Relaxed structures: GeSnSTe

Hydrostatic pressure was applied to GeSnSTe. The atoms and the lattice relaxed at each pressure.

GeSnSTe (P4/mmm), unstable to distortion according to a learned potential, relaxed in r2SCAN (VASP):
{"group": "P4/mmm", "cell": {"a": 4.145, "c": 6.038}, "sites": [["Ge", "1a", 0, 0, 0], ["S", "1b", 0, 0, 0.5], ["Sn", "1d", 0.5, 0.5, 0.5], ["Te", "1c", 0.5, 0.5, 0]]}

GeSnSTe (P4/mmm), unstable to distortion according to a learned potential, relaxed in PBE (ABINIT):
{"group": "P4/mmm", "cell": {"a": 4.177, "c": 6.083}, "sites": [["Ge", "1a", 0, 0, 0], ["S", "1b", 0, 0, 0.5], ["Sn", "1d", 0.5, 0.5, 0.5], ["Te", "1c", 0.5, 0.5, 0]]}

GeSnSTe (P4/mmm), unstable to distortion according to a learned potential, relaxed in rev-vdW-DF2 (Quantum ESPRESSO):
{"group": "P4/mmm", "cell": {"a": 4.148, "c": 6.031}, "sites": [["Ge", "1a", 0, 0, 0], ["S", "1b", 0, 0, 0.5], ["Sn", "1d", 0.5, 0.5, 0.5], ["Te", "1c", 0.5, 0.5, 0]]}

GeSnSTe (P4/mmm), unstable to distortion according to a learned potential, relaxed in r2SCAN+SOC (VASP):
{"group": "P4/mmm", "cell": {"a": 4.142, "c": 6.033}, "sites": [["Ge", "1a", 0, 0, 0], ["S", "1b", 0, 0, 0.5], ["Sn", "1d", 0.5, 0.5, 0.5], ["Te", "1c", 0.5, 0.5, 0]]}

GeSnSTe (P4/mmm), unstable to distortion according to a learned potential, relaxed in LDA (CP2K):
{"group": "P4/mmm", "cell": {"a": 4.077, "c": 5.911}, "sites": [["Ge", "1a", 0, 0, 0], ["S", "1b", 0, 0, 0.5], ["Sn", "1d", 0.5, 0.5, 0.5], ["Te", "1c", 0.5, 0.5, 0]]}

GeSnSTe (P4/mmm), at 1 GPa, relaxed in r2SCAN (VASP):
{"group": "P4/mmm", "cell": {"a": 4.12, "c": 6.0}, "sites": [["Ge", "1a", 0, 0, 0], ["S", "1b", 0, 0, 0.5], ["Sn", "1d", 0.5, 0.5, 0.5], ["Te", "1c", 0.5, 0.5, 0]]}

GeSnSTe (P4/mmm), at 1 GPa, relaxed in PBE (ABINIT):
{"group": "P4/mmm", "cell": {"a": 4.151, "c": 6.04}, "sites": [["Ge", "1a", 0, 0, 0], ["S", "1b", 0, 0, 0.5], ["Sn", "1d", 0.5, 0.5, 0.5], ["Te", "1c", 0.5, 0.5, 0]]}

GeSnSTe (P4/mmm), at 1 GPa, relaxed in rev-vdW-DF2 (Quantum ESPRESSO):
{"group": "P4/mmm", "cell": {"a": 4.123, "c": 5.991}, "sites": [["Ge", "1a", 0, 0, 0], ["S", "1b", 0, 0, 0.5], ["Sn", "1d", 0.5, 0.5, 0.5], ["Te", "1c", 0.5, 0.5, 0]]}

GeSnSTe (P4/mmm), at 1 GPa, relaxed in r2SCAN+SOC (VASP):
{"group": "P4/mmm", "cell": {"a": 4.119, "c": 5.995}, "sites": [["Ge", "1a", 0, 0, 0], ["S", "1b", 0, 0, 0.5], ["Sn", "1d", 0.5, 0.5, 0.5], ["Te", "1c", 0.5, 0.5, 0]]}

GeSnSTe (P4/mmm), at 1 GPa, relaxed in LDA (CP2K):
{"group": "P4/mmm", "cell": {"a": 4.056, "c": 5.877}, "sites": [["Ge", "1a", 0, 0, 0], ["S", "1b", 0, 0, 0.5], ["Sn", "1d", 0.5, 0.5, 0.5], ["Te", "1c", 0.5, 0.5, 0]]}

GeSnSTe (P4/mmm), at 2 GPa, relaxed in r2SCAN (VASP):
{"group": "P4/mmm", "cell": {"a": 4.098, "c": 5.963}, "sites": [["Ge", "1a", 0, 0, 0], ["S", "1b", 0, 0, 0.5], ["Sn", "1d", 0.5, 0.5, 0.5], ["Te", "1c", 0.5, 0.5, 0]]}

GeSnSTe (P4/mmm), at 2 GPa, relaxed in PBE (ABINIT):
{"group": "P4/mmm", "cell": {"a": 4.127, "c": 6.0}, "sites": [["Ge", "1a", 0, 0, 0], ["S", "1b", 0, 0, 0.5], ["Sn", "1d", 0.5, 0.5, 0.5], ["Te", "1c", 0.5, 0.5, 0]]}

GeSnSTe (P4/mmm), at 2 GPa, relaxed in rev-vdW-DF2 (Quantum ESPRESSO):
{"group": "P4/mmm", "cell": {"a": 4.1, "c": 5.954}, "sites": [["Ge", "1a", 0, 0, 0], ["S", "1b", 0, 0, 0.5], ["Sn", "1d", 0.5, 0.5, 0.5], ["Te", "1c", 0.5, 0.5, 0]]}

GeSnSTe (P4/mmm), at 2 GPa, relaxed in r2SCAN+SOC (VASP):
{"group": "P4/mmm", "cell": {"a": 4.097, "c": 5.959}, "sites": [["Ge", "1a", 0, 0, 0], ["S", "1b", 0, 0, 0.5], ["Sn", "1d", 0.5, 0.5, 0.5], ["Te", "1c", 0.5, 0.5, 0]]}

GeSnSTe (P4/mmm), at 2 GPa, relaxed in LDA (CP2K):
{"group": "P4/mmm", "cell": {"a": 4.036, "c": 5.845}, "sites": [["Ge", "1a", 0, 0, 0], ["S", "1b", 0, 0, 0.5], ["Sn", "1d", 0.5, 0.5, 0.5], ["Te", "1c", 0.5, 0.5, 0]]}

GeSnSTe (P4/mmm), at 3 GPa, relaxed in r2SCAN (VASP):
{"group": "P4/mmm", "cell": {"a": 4.077, "c": 5.929}, "sites": [["Ge", "1a", 0, 0, 0], ["S", "1b", 0, 0, 0.5], ["Sn", "1d", 0.5, 0.5, 0.5], ["Te", "1c", 0.5, 0.5, 0]]}

GeSnSTe (P4/mmm), at 3 GPa, relaxed in PBE (ABINIT):
{"group": "P4/mmm", "cell": {"a": 4.104, "c": 5.964}, "sites": [["Ge", "1a", 0, 0, 0], ["S", "1b", 0, 0, 0.5], ["Sn", "1d", 0.5, 0.5, 0.5], ["Te", "1c", 0.5, 0.5, 0]]}

GeSnSTe (P4/mmm), at 3 GPa, relaxed in rev-vdW-DF2 (Quantum ESPRESSO):
{"group": "P4/mmm", "cell": {"a": 4.078, "c": 5.92}, "sites": [["Ge", "1a", 0, 0, 0], ["S", "1b", 0, 0, 0.5], ["Sn", "1d", 0.5, 0.5, 0.5], ["Te", "1c", 0.5, 0.5, 0]]}

GeSnSTe (P4/mmm), at 3 GPa, relaxed in r2SCAN+SOC (VASP):
{"group": "P4/mmm", "cell": {"a": 4.076, "c": 5.927}, "sites": [["Ge", "1a", 0, 0, 0], ["S", "1b", 0, 0, 0.5], ["Sn", "1d", 0.5, 0.5, 0.5], ["Te", "1c", 0.5, 0.5, 0]]}

GeSnSTe (P4/mmm), at 3 GPa, relaxed in LDA (CP2K):
{"group": "P4/mmm", "cell": {"a": 4.017, "c": 5.815}, "sites": [["Ge", "1a", 0, 0, 0], ["S", "1b", 0, 0, 0.5], ["Sn", "1d", 0.5, 0.5, 0.5], ["Te", "1c", 0.5, 0.5, 0]]}
